Crystal record: LaLu2In (P4/mmm)

LaLu2In was modelled from LaY2In (P4/mmm) by replacing Y by Lu.

We optimised the atoms and lattice with plane-wave PBEsol, keeping the symmetry. For comparison we relaxed it with the hybrid HSE06, the machine-learned potential MACE-MPA-0 and r2SCAN.

Computing times, on virtual CPUs of a shared Intel Xeon server
Method | k-points | One run
PBEsol | 11×11×4 | 93 s on 1 CPU
r2SCAN | 11×11×4 | 1.8 min on 1 CPU
HSE12s | 9×9×3 | 98 s on 4 CPUs
HSE06 | 9×9×3 | 1.9 min on 16 CPUs
MACE-MPA-0 | n/a | under 1 s on 1 CPU
One run is the wall time to compute the 4-atom cell from scratch, at fixed geometry with those k-points, plus any analysis of its bands, orbitals and charges, which differs between methods.

HSE06 tends to make a metal's bands too wide and its moments too large, so a GGA is often nearer to measurement. The density of states is a broadened average over interpolated bands, and can be 20% or more from the value at the Fermi level itself.

The crystal is tetragonal (P4/mmm). Its primitive cell in JSON:
{"lattice_angstrom": [[3.5134, 0.0, 0.0], [0.0, 3.5134, 0.0], [0.0, 0.0, 8.9413]], "species": ["Lu", "Lu", "In", "La"], "fractional": [[0.5, 0.5, 0.2793], [0.5, 0.5, 0.7207], [0.0, 0.0, 0.5], [0.0, 0.0, 0.0]]}

At 0 K, PBEsol finds no imaginary vibration at the zone centre, though MACE-MPA-0 finds a vibration that is very soft or unstable.

Property | Method and value
Formation energy (eV/atom) | PBEsol gives −0.231, HSE06 gives −0.278, MACE-MPA-0 gives −0.224, r2SCAN gives −0.268
Volume per atom (Å³) | PBEsol gives 27.59, HSE06 gives 30.15, MACE-MPA-0 gives 29.55, r2SCAN gives 29.17
Bulk modulus (GPa) | MACE-MPA-0 gives 46, r2SCAN gives 43
Density of states at E_F (states/eV per atom) | PBEsol gives 0.91, HSE06 gives 0.77, r2SCAN gives 0.86
Shear modulus (GPa) | MACE-MPA-0 gives 24, r2SCAN gives 29
Debye temperature from elasticity (K) | MACE-MPA-0 gives 180, r2SCAN gives 197

It has no band gap in PBEsol, and the states at the Fermi level are mainly Lu d and La d. It has none in HSE12s or HSE06 either.